Relaxed structures: MgZnSiO4

In MgZnSiO4, one Zn atom in 4 was replaced by Al, Ga or Cd. All runs used one cell of 28 atoms, in which the atoms and the lattice relaxed.

Al substituting for Zn in MgZnSiO4 (I212121), 1 in 4, spin-polarized, relaxed in PBEsol (VASP):
28
Lattice="0.0481 0 -6.5299 -6.8372 0 0.0502 0 7.1455 0" pbc="T T T"
O -3.357 3.994 -6.397
O -3.168 6.782 -6.379
Si 0.013 5.371 -5.73
O -1.345 1.726 -5.156
O -5.452 1.697 -5.017
Mg -4.431 0.022 -4.851
Mg -2.218 3.551 -4.826
O -1.332 5.318 -4.793
O -5.435 5.493 -4.817
Si 0.017 1.755 -4.164
O -3.332 0.419 -3.293
O -0.1 3.165 -3.324
Zn -1.685 6.465 -3.252
O -0.039 0.419 -3.212
O -3.27 3.165 -3.181
Zn -5.104 4.233 -3.227
Si -3.388 1.755 -2.34
Mg -1.152 3.551 -1.679
O -2.039 5.318 -1.712
Mg -5.776 0.022 -1.603
O -4.773 5.493 -1.637
O -4.756 1.697 -1.438
O -2.026 1.726 -1.349
Si -3.383 5.371 -0.775
O -0.013 3.994 -0.108
O -0.202 6.782 -0.126
Al -1.709 0.613 0.013
Zn -5.128 2.993 0.038

Ga substituting for Zn in MgZnSiO4 (I212121), 1 in 4, spin-polarized, relaxed in PBEsol (VASP):
28
Lattice="0.0157 0 -6.5184 -6.889 0 0.0162 0 7.1733 0" pbc="T T T"
O -3.47 4.003 -6.43
O -3.38 6.767 -6.435
Si -6.869 5.366 -5.656
O -1.356 1.859 -5.053
O -5.511 1.717 -5.004
Mg -4.544 0.001 -4.863
Mg -2.33 3.599 -4.873
O -1.352 5.308 -4.766
O -5.504 5.458 -4.748
Si -6.871 1.793 -4.087
O -3.392 0.42 -3.318
O -3.451 3.176 -3.304
Zn -1.714 6.529 -3.255
O -0.037 0.42 -3.192
O -6.866 3.176 -3.19
Zn -5.159 4.215 -3.247
Si -3.446 1.793 -2.407
O -2.077 5.308 -1.744
O -4.814 5.458 -1.746
Mg -5.774 0.001 -1.631
Mg -1.098 3.599 -1.637
O -4.807 1.717 -1.49
O -2.073 1.859 -1.457
Si -3.449 5.366 -0.838
O -6.848 4.003 -0.064
O -0.049 6.767 -0.076
Ga -1.722 0.625 0.004
Zn -5.167 2.952 0.012

Cd substituting for Zn in MgZnSiO4 (I212121), 1 in 4, relaxed in PBEsol (VASP):
28
Lattice="-0.0526 0 -6.5318 -6.9447 0 -0.0555 0 7.1838 0" pbc="T T T"
O -3.559 3.972 -6.513
O -3.68 6.717 -6.509
Si -6.944 5.352 -5.726
O -5.63 1.741 -5.042
O -1.409 1.946 -4.904
Mg -2.397 3.645 -4.941
Mg -4.736 7.164 -4.921
O -5.616 5.401 -4.771
O -1.416 5.37 -4.812
Si -6.974 1.826 -4.087
O -3.485 0.414 -3.406
O -3.568 3.19 -3.447
Zn -5.235 4.182 -3.308
Zn -1.762 6.594 -3.28
O -0.04 0.414 -3.153
O -6.901 3.19 -3.168
Si -3.496 1.826 -2.528
O -4.853 5.401 -1.844
O -2.116 1.946 -1.655
O -2.109 5.37 -1.747
Mg -5.733 7.164 -1.695
O -4.839 1.741 -1.573
Mg -1.128 3.645 -1.618
Si -3.525 5.352 -0.889
O -6.911 3.972 -0.102
O -6.789 6.717 -0.106
Cd -1.736 0.582 -0.014
Zn -5.209 2.925 -0.042
